Relaxed structures: PtGa

One point defect at a time was put into PtGa: Ga vacancy; Pt-on-Ga antisite; Ga-on-Pt antisite. The perfect cell has 32 atoms. Its lattice was held, and the atoms relaxed.

A neutral Ga vacancy in PtGa (P213), 32-atom cell, relaxed in PBE:
{"group": "R3", "cell": {"a": 14.062, "c": 8.611}, "sites": [["Ga", "9b", 0.0218, 0.1363, 0.6369], ["Ga", "9b", 0.0235, 0.636, 0.6349], ["Ga", "9b", 0.0305, 0.2119, 0.976], ["Ga", "9b", 0.1661, 0.3356, 0.4262], ["Ga", "9b", 0.1908, 0.0493, 0.2946], ["Pt", "3a", 0, 0, 0.3965], ["Pt", "9b", 0.0006, 0.5015, 0.3978], ["Pt", "9b", 0.0447, 0.3464, 0.2021], ["Pt", "9b", 0.0499, 0.8452, 0.2055], ["Pt", "9b", 0.1325, 0.1158, 0.8667], ["Pt", "9b", 0.1542, 0.7018, 0.1962]]}

A neutral Pt-on-Ga antisite in PtGa (P213), 32-atom cell, relaxed in PBE:
{"group": "R3", "cell": {"a": 14.062, "c": 8.611}, "sites": [["Ga", "9b", 0.0001, 0.4965, 0.0943], ["Ga", "9b", 0.0224, 0.636, 0.6353], ["Ga", "9b", 0.0226, 0.1395, 0.635], ["Ga", "9b", 0.0315, 0.2108, 0.9754], ["Ga", "9b", 0.19, 0.0517, 0.2944], ["Pt", "3a", 0, 0, 0.0912], ["Pt", "3a", 0, 0, 0.418], ["Pt", "9b", 0.0006, 0.5022, 0.4006], ["Pt", "9b", 0.0408, 0.3441, 0.2046], ["Pt", "9b", 0.0527, 0.8443, 0.2062], ["Pt", "9b", 0.1403, 0.1186, 0.8538], ["Pt", "9b", 0.1524, 0.7022, 0.1973]]}

A neutral Ga-on-Pt antisite in PtGa (P213), 32-atom cell, relaxed in PBE (doubtful: the result may have an error that comes from the set-up or the analysis):
{"group": "R3", "cell": {"a": 14.062, "c": 8.611}, "sites": [["Ga", "3a", 0, 0, 0.0855], ["Ga", "3a", 0, 0, 0.406], ["Ga", "9b", 0.0019, 0.5021, 0.0897], ["Ga", "9b", 0.0165, 0.6336, 0.6385], ["Ga", "9b", 0.022, 0.1424, 0.65], ["Ga", "9b", 0.03, 0.218, 0.9699], ["Ga", "9b", 0.1828, 0.4614, 0.9606], ["Pt", "9b", 0.0493, 0.3531, 0.1964], ["Pt", "9b", 0.0515, 0.8575, 0.204], ["Pt", "9b", 0.1369, 0.1205, 0.8675], ["Pt", "9b", 0.1607, 0.7021, 0.1957], ["Pt", "9b", 0.1623, 0.8272, 0.7306]]}
